Relaxed structures: W2C

Biaxial strain was applied to W2C in the (0001) plane. Positive strain is tensile. The atoms and the rest of the lattice relaxed, so that the only stress is the imposed one.

W2C (P-31m), -1.5% biaxial strain in the (0001) plane, relaxed in PBE (GPAW):
{"group": "P-31m", "cell": {"a": 5.163, "c": 4.848}, "sites": [["C", "1a", 0, 0, 0], ["C", "2d", "1/3", "2/3", 0.5], ["W", "6k", 0, 0.3314, 0.2475]]}

W2C (P-31m), +1.5% biaxial strain in the (0001) plane, relaxed in r2SCAN (VASP):
{"group": "P-31m", "cell": {"a": 5.312, "c": 4.679}, "sites": [["C", "1a", 0, 0, 0], ["C", "2d", "1/3", "2/3", 0.5], ["W", "6k", 0, 0.3326, 0.2474]]}

W2C (P-31m), +1.5% biaxial strain in the (0001) plane, relaxed in PBE (GPAW):
{"group": "P-31m", "cell": {"a": 5.32, "c": 4.705}, "sites": [["C", "1a", 0, 0, 0], ["C", "2d", "1/3", "2/3", 0.5], ["W", "6k", 0, 0.3321, 0.2482]]}

W2C (P-31m), +3% biaxial strain in the (0001) plane, relaxed in r2SCAN (VASP):
{"group": "P-31m", "cell": {"a": 5.391, "c": 4.614}, "sites": [["C", "1a", 0, 0, 0], ["C", "2d", "1/3", "2/3", 0.5], ["W", "6k", 0, 0.3323, 0.2484]]}

W2C (P-31m), +3% biaxial strain in the (0001) plane, relaxed in PBE (GPAW):
{"group": "P-31m", "cell": {"a": 5.399, "c": 4.639}, "sites": [["C", "1a", 0, 0, 0], ["C", "2d", "1/3", "2/3", 0.5], ["W", "6k", 0, 0.3319, 0.249]]}

W2C (P-31m), +3% biaxial strain in the (0001) plane, other dimensions held, relaxed in r2SCAN (VASP):
{"group": "P-31m", "cell": {"a": 5.391, "c": 4.75}, "sites": [["C", "1a", 0, 0, 0], ["C", "2d", "1/3", "2/3", 0.5], ["W", "6k", 0, 0.3311, 0.2493]]}

W2C (P-31m), +3% biaxial strain in the (0001) plane, other dimensions held, relaxed in PBE (GPAW):
{"group": "P-31m", "cell": {"a": 5.399, "c": 4.773}, "sites": [["C", "1a", 0, 0, 0], ["C", "2d", "1/3", "2/3", 0.5], ["W", "6k", 0, 0.3306, 0.25]]}
